Crystal record: TiSnC2 (P-4m2)

TiSnC2 was derived from TiSiC2 (P-4m2; itself made from SiC by substitution) by replacing Si by Sn.

Method
We optimised the atoms and lattice with plane-wave PBEsol in VASP, keeping the symmetry. We then ran the hybrid HSEsol (VASP) on the result.

Computing times, on virtual CPUs of a shared server
Method | k-points | One run
PBEsol (VASP) | 13×13×9 | not given
r2SCAN (GPAW) | 13×13×9 | 2.5 min on 2 CPUs
HSEsol (VASP) | 7×7×5 | not given
One run is the wall time to compute the 4-atom cell from scratch, at fixed geometry with those k-points, plus any analysis of its bands, orbitals and charges, which differs between methods.

The HSEsol k-mesh misses a band edge, which was reached by a step of 0.28 eV along the PBEsol bands. The formation energy's elemental references include diamond-cubic C. For the thermal conductivity, force constants were fitted to randomly displaced supercells, with k-meshes of their own, for the phonons' Boltzmann equation with three-phonon, four-phonon and isotope scattering. The crystal is perfect, ordered and at its 0 K volume, and conduction by electrons is left out. With PBEsol, half of 51 measured crystals came within a fifth and nine in ten within a factor of 1.7, not counting the softest and most anharmonic, for which no value is given. A learned potential lacks long-range dipole forces, and is typically 10 to 25% from DFT.

Structure
The crystal is tetragonal (P-4m2). Its primitive cell in extended XYZ format, in Å:
4
Lattice="3.4615 0 0 0 3.4615 0 0 0 4.8179" pbc="T T T"
C 1.731 0 3.503
C 0 1.731 1.315
Sn 1.731 1.731 0
Ti 0 0 2.409

Stability
At 0 K, PBEsol finds no imaginary vibration at the zone centre. In PBEsol it is unstable against its elements.

Properties
Property | Method and value
Band gap (eV) | PBEsol gives 0.63, HSEsol gives 1.41
Formation energy (eV/atom) | PBEsol gives 0.380
Volume per atom (Å³) | PBEsol gives 14.43
Mean lattice thermal conductivity at 300 K (W/(m K)) | PBEsol gives 63.8

In PBEsol the gap is indirect; the valence edge is mainly C p; the conduction edge is mainly Ti d and Sn s. The machine-learned potential PET-MAD-S 1.6 disagrees on the formation energy, giving 0.230 eV/atom.